Sc4PAsSb2 (P2/m)

The starting structure is a calculated one from the Alexandria database (agm004837521).

Structure relaxed by r2SCAN in the program VASP. Relaxed separately: PBEsol (VASP) and the machine-learned potential PET-OMAD-S.

Computing times, on virtual CPUs of a shared Intel Xeon server
Method | k-points | One run
r2SCAN (VASP) | 6×10×6 | not given
r2SCAN (GPAW) | 6×10×6 | 15 min on 8 CPUs
PBEsol (VASP) | 6×10×6 | not given
r2SCAN-L (VASP) | 6×10×6 | not given
HSE06 (VASP) | 6×8×6 | not given
PET-OMAD-S | n/a | under 1 s on 1 CPU
One run is the wall time to compute the 8-atom cell from scratch, at fixed geometry with those k-points, plus any analysis of its bands, orbitals and charges, which differs between methods. HSE06 (VASP) takes its exact exchange from every second k-point along each axis.

The formation energy's elemental references include orthorhombic P. The density of states is a broadened average over interpolated bands, and can be 20% or more from the value at the Fermi level itself.

The crystal is monoclinic (P2/m). Its primitive cell in extended XYZ format, in Å:
8
Lattice="6.8501 0 -0.0066 0 3.9573 0 -2.2787 0 6.6268" pbc="T T T"
P 2.286 0 3.31
Sc 0.031 0 4.81
Sc 4.54 0 1.81
Sc 1.169 1.979 1.829
Sc 3.402 1.979 4.791
As -1.139 1.979 3.313
Sb 0 0 0
Sb 3.425 1.979 -0.003

Formation energy (eV/atom): r2SCAN gives −1.361, PBEsol gives −1.207, PET-OMAD-S gives −1.223
Volume per atom (Å³): r2SCAN gives 22.45, PBEsol gives 21.57, PET-OMAD-S gives 21.49
Bulk modulus (GPa): PET-OMAD-S gives 82
Density of states at E_F (states/eV per atom): r2SCAN gives 0.16, PBEsol gives 0.22

It has no band gap in r2SCAN, and the states at the Fermi level are mainly Sc d. It has none in HSE06 either.

At 0 K, PET-OMAD-S finds no imaginary vibration in a supercell of 64 atoms.